Relaxed structures: SrAg2Zn2

In SrAg2Zn2, every Zn atom was replaced by Al, Si or Au. Each began in the structure of SrAg2Zn2, and the atoms and the lattice relaxed within its symmetry.

SrAg2Zn2 (I4/mmm), relaxed in r2SCAN (our DFT code):
{"group": "I4/mmm", "cell": {"a": 4.596, "c": 10.227}, "sites": [["Ag", "4d", 0, 0.5, 0.25], ["Sr", "2a", 0, 0, 0], ["Zn", "4e", 0, 0, 0.3768]]}

SrAg2Zn2 (I4/mmm), relaxed in WC (SIESTA):
{"group": "I4/mmm", "cell": {"a": 4.655, "c": 9.684}, "sites": [["Ag", "4d", 0, 0.5, 0.25], ["Sr", "2a", 0, 0, 0], ["Zn", "4e", 0, 0, 0.3725]]}

SrAg2Al2 (I4/mmm), relaxed in r2SCAN (our DFT code):
{"group": "I4/mmm", "cell": {"a": 4.694, "c": 10.142}, "sites": [["Ag", "4d", 0, 0.5, 0.25], ["Al", "4e", 0, 0, 0.3698], ["Sr", "2a", 0, 0, 0]]}

SrAg2Al2 (I4/mmm), relaxed in PBEsol (our DFT code):
{"group": "I4/mmm", "cell": {"a": 4.61, "c": 10.218}, "sites": [["Ag", "4d", 0, 0.5, 0.25], ["Al", "4e", 0, 0, 0.3708], ["Sr", "2a", 0, 0, 0]]}

SrAg2Al2 (I4/mmm), relaxed in WC (SIESTA):
{"group": "I4/mmm", "cell": {"a": 4.648, "c": 10.174}, "sites": [["Ag", "4d", 0, 0.5, 0.25], ["Al", "4e", 0, 0, 0.3709], ["Sr", "2a", 0, 0, 0]]}

SrAg2Si2 (I4/mmm), relaxed in WC (SIESTA):
{"group": "I4/mmm", "cell": {"a": 4.364, "c": 10.417}, "sites": [["Ag", "4d", 0, 0.5, 0.25], ["Si", "4e", 0, 0, 0.3878], ["Sr", "2a", 0, 0, 0]]}

SrAg2Au2 (I4/mmm), relaxed in WC (SIESTA):
{"group": "I4/mmm", "cell": {"a": 4.136, "c": 12.975}, "sites": [["Ag", "4d", 0, 0.5, 0.25], ["Au", "4e", 0, 0, 0.396], ["Sr", "2a", 0, 0, 0]]}

SrAg2Si2 (I4/mmm), held on the lattice of SrAg2Zn2, relaxed in r2SCAN (our DFT code):
{"group": "I4/mmm", "cell": {"a": 4.597, "c": 10.223}, "sites": [["Ag", "4d", 0, 0.5, 0.25], ["Si", "4e", 0, 0, 0.3855], ["Sr", "2a", 0, 0, 0]]}

SrAg2Si2 (I4/mmm), held on the lattice of SrAg2Zn2, relaxed in PBEsol (our DFT code):
{"group": "I4/mmm", "cell": {"a": 4.507, "c": 10.307}, "sites": [["Ag", "4d", 0, 0.5, 0.25], ["Si", "4e", 0, 0, 0.3851], ["Sr", "2a", 0, 0, 0]]}

SrAg2Si2 (I4/mmm), held on the lattice of SrAg2Zn2, relaxed in WC (SIESTA):
{"group": "I4/mmm", "cell": {"a": 4.653, "c": 9.695}, "sites": [["Ag", "4d", 0, 0.5, 0.25], ["Si", "4e", 0, 0, 0.3797], ["Sr", "2a", 0, 0, 0]]}
